Relaxed structures: CaInVF6

One point defect at a time was put into CaInVF6: H interstitial; Li interstitial; Cu interstitial. The perfect cell has 27 atoms. Its lattice was held, and the atoms relaxed.

A neutral H interstitial in CaInVF6 (P312), 27-atom cell, spin-polarized, relaxed in PBEsol:
28
Lattice="-2.8312 4.9038 -5.6557 5.6624 0 -5.6557 -2.8312 -4.9038 -5.6557" pbc="T T T"
F -3.84 0.282 -12.475
F -1.163 1.427 -12.533
F 2.068 2.925 -12.365
F 1.944 0.129 -12.344
F -0.729 -1.893 -12.202
F 1.983 -3.028 -11.98
Ca -0.015 0.007 -11.27
V 0.086 -3.238 -11.038
F -2.084 0.28 -10.324
F 1.275 1.45 -10.133
F 0.638 -1.717 -9.955
In -2.63 -1.537 -8.604
In 0.046 3.199 -8.443
In 2.716 -1.535 -8.288
F -0.551 -1.717 -6.936
F -1.186 1.453 -6.751
F 2.17 0.283 -6.568
V 0.001 -3.24 -5.854
H -2.787 -2.82 -5.618
Ca 0.103 0.005 -5.618
V -2.787 1.472 -5.614
Ca -2.789 4.608 -5.617
F -1.896 -3.026 -4.912
F 0.818 -1.896 -4.69
F -1.851 0.132 -4.537
F -1.984 2.928 -4.521
F 3.924 0.282 -4.415
F 1.249 1.431 -4.36

A neutral Li interstitial in CaInVF6 (P312), 27-atom cell, spin-polarized, relaxed in PBEsol:
{"group": "R3", "cell": {"a": 9.808, "c": 16.967}, "sites": [["Ca", "9b", 0.0049, 0.6715, 0.3407], ["F", "9b", 0.0628, 0.8837, 0.5971], ["F", "9b", 0.0859, 0.8911, 0.9432], ["F", "9b", 0.0919, 0.9013, 0.2786], ["F", "9b", 0.1791, 0.1163, 0.4177], ["F", "9b", 0.1906, 0.0988, 0.7362], ["F", "9b", 0.1948, 0.1089, 0.0715], ["In", "9b", 0, 0.3566, 0.5074], ["Li", "3a", 0, 0, 0.5074], ["V", "3a", 0, 0, 0.0073], ["V", "3a", 0, 0, 0.3435], ["V", "3a", 0, 0, 0.6713]]}

A neutral Cu interstitial in CaInVF6 (P312), 27-atom cell, spin-polarized, relaxed in PBEsol:
28
Lattice="-2.8312 4.9038 -5.6557 5.6624 0 -5.6557 -2.8312 -4.9038 -5.6557" pbc="T T T"
F 1.566 -3.379 -12.553
F -3.758 0.232 -12.645
F 2.113 2.948 -12.596
F -0.738 -1.738 -12.499
F -1.253 1.499 -12.458
F 1.837 0.192 -12.406
Ca -0.075 0.014 -11.253
V 2.752 1.541 -11.348
F 0.687 -1.857 -10.269
F -2.052 0.358 -10.227
F 1.154 1.535 -10.18
In -2.968 -1.694 -8.564
In 2.713 -1.721 -8.606
Cu -1.75 2.257 -8.587
In 0.477 3.549 -8.581
F -1.334 1.346 -6.974
F -0.733 -1.811 -6.918
F 1.918 0.244 -6.821
V -0.121 -3.291 -5.822
Ca -0.023 -0.013 -5.758
V 2.817 1.627 -5.756
F -1.745 -3.408 -4.763
F 3.788 0.23 -4.667
F 1.169 1.538 -4.692
F -2.155 3.068 -4.714
F -1.934 0.271 -4.597
F 0.502 -1.828 -4.543
Ca -0.025 -0.072 -0.258
